Ca2CrSbO6 (P21/c)

The starting structure is a calculated one from the Open Quantum Materials Database.

We optimised the atoms and lattice with plane-wave r2SCAN in our DFT code, keeping the symmetry. We then ran the hybrid HSE06 (our DFT code) on the result. For comparison we relaxed it with PBEsol (our DFT code).

Computing times, on virtual CPUs of a shared AMD EPYC server
Method | k-points | One run
r2SCAN (our DFT code) | 5×4×3 | 95 s on 2 CPUs
r2SCAN (VASP) | 5×4×3 | not given
PBEsol (our DFT code) | 5×4×3 | 1.9 min on 1 CPU
r2SCAN (our DFT code, second run) | 5×4×3 | 49 s on 4 CPUs
HSE06 (our DFT code) | 3×2×2 | 76 s on 2 CPUs
HSE12s (our DFT code) | 3×2×2 | 66 s on 2 CPUs
One run is the wall time to compute the 20-atom cell from scratch, at fixed geometry with those k-points, plus any analysis of its bands, orbitals and charges, which differs between methods.

Spin-orbit coupling is left out of the properties listed below, though the crystal holds Sb. Bulk Ca2CrSbO6 was computed with parallel spins. At its relaxed geometry under PBEsol, one antiparallel start ends within 15 meV per magnetic atom, so the true order is left open.

Monoclinic, P21/c (No. 14), with a = 5.402 Å, b = 5.515 Å, c = 9.380 Å, β = 124.9°
O 4e (0.841, 0.295, 0.046), 4e (0.250, 0.293, 0.453), 4e (0.660, 0.474, 0.249)
Ca 4e (0.237, 0.548, 0.249)
Cr 2a (0, 0, 0)
Sb 2d (1/2, 0, 1/2)

Property | Method and value
Band gap (eV) | r2SCAN gives 1.91, HSE06 gives 3.58, PBEsol gives 0.89
Formation energy (eV/atom) | r2SCAN gives −2.585, PBEsol gives −2.345
Spin moment per atom (μB) | r2SCAN gives 0.30, HSE06 gives 0.30, PBEsol gives 0.30
Volume per atom (Å³) | r2SCAN gives 11.46, PBEsol gives 11.37

In r2SCAN the valence edge is mainly Cr d and O p. The hybrid HSE12s in our DFT code disagrees on the band gap, giving 4.48 eV. PBEsol+DMFT in the program w2dynamics has no result, as its self-consistent loop didn't settle.

The measured saturation moment per atom is 0.236 μB at 5 K (Retuerto et al., 2007; the middle of 3 reports; it includes the orbital moment), while r2SCAN gives 0.30 μB. The measured ordered moment of Cr is 2.564 μB at 2 K (Battle et al., 2017; one of 2 reports; it includes the orbital moment), while r2SCAN gives 2.56 μB.

At 0 K, PBEsol finds no imaginary vibration at the zone centre.